Relaxed structures: VNiSi

Films of VNiSi with (110) faces were cut to different thicknesses. Each has the bulk's composition, and bare surfaces. Indices refer to the conventional cell of the ordered crystal (F-43m). The in-plane lattice was held at the bulk's, and all atoms relaxed.

VNiSi (F-43m), spin-polarized, relaxed in PBEsol (GPAW):
{"group": "F-43m", "cell": {"a": 5.431}, "sites": [["Ni", "4a", 0, 0, 0], ["Si", "4c", 0.25, 0.25, 0.25], ["V", "4d", 0.25, 0.25, 0.75]]}

The (110) surface of VNiSi (F-43m), 3.8 Å film, spin-polarized, relaxed in PBEsol (GPAW):
6
Lattice="5.431 0 0 0 3.8403 0 0 0 14.9164" pbc="T T F"
Si 4.108 0 6.48
Ni 2.706 1.92 6.509
V 1.333 0 6.648
V 4.048 1.92 8.268
Ni 5.421 0 8.407
Si 1.392 1.92 8.436

The (110) surface of VNiSi (F-43m), 5.7 Å film, spin-polarized, relaxed in PBEsol (GPAW):
9
Lattice="5.431 0 0 0 3.8403 0 0 0 16.8328" pbc="T T F"
Si 4.094 0 6.448
V 1.34 0 6.556
Ni 2.698 1.92 6.59
Ni 0.02 0 8.416
Si 1.357 1.92 8.416
V 4.083 1.92 8.416
Ni 2.698 1.92 10.242
V 1.34 0 10.277
Si 4.094 0 10.384

The (110) surface of VNiSi (F-43m), 7.7 Å film, relaxed in PBEsol (GPAW):
12
Lattice="5.431 0 0 0 3.8403 0 0 0 18.7492" pbc="T T F"
Si 4.12 0 6.42
V 1.318 0 6.546
Ni 2.695 1.92 6.595
Si 1.351 1.92 8.405
V 4.088 1.92 8.382
Ni 0.006 0 8.453
Si 4.066 0 10.344
Ni 2.722 1.92 10.297
V 1.372 0 10.367
Ni 5.411 0 12.155
V 4.033 1.92 12.203
Si 1.404 1.92 12.329

The (110) surface of VNiSi (F-43m), 9.6 Å film, relaxed in PBEsol (GPAW):
15
Lattice="5.431 0 0 0 3.8403 0 0 0 20.6656" pbc="T T F"
Si 4.124 0 6.422
V 1.322 0 6.557
Ni 2.696 1.92 6.598
Ni 0.003 0 8.448
Si 1.344 1.92 8.406
V 4.077 1.92 8.386
V 1.381 0 10.333
Si 4.072 0 10.333
Ni 2.714 1.92 10.333
Ni 0.003 0 12.218
Si 1.344 1.92 12.259
V 4.077 1.92 12.28
V 1.322 0 14.108
Ni 2.696 1.92 14.067
Si 4.124 0 14.244
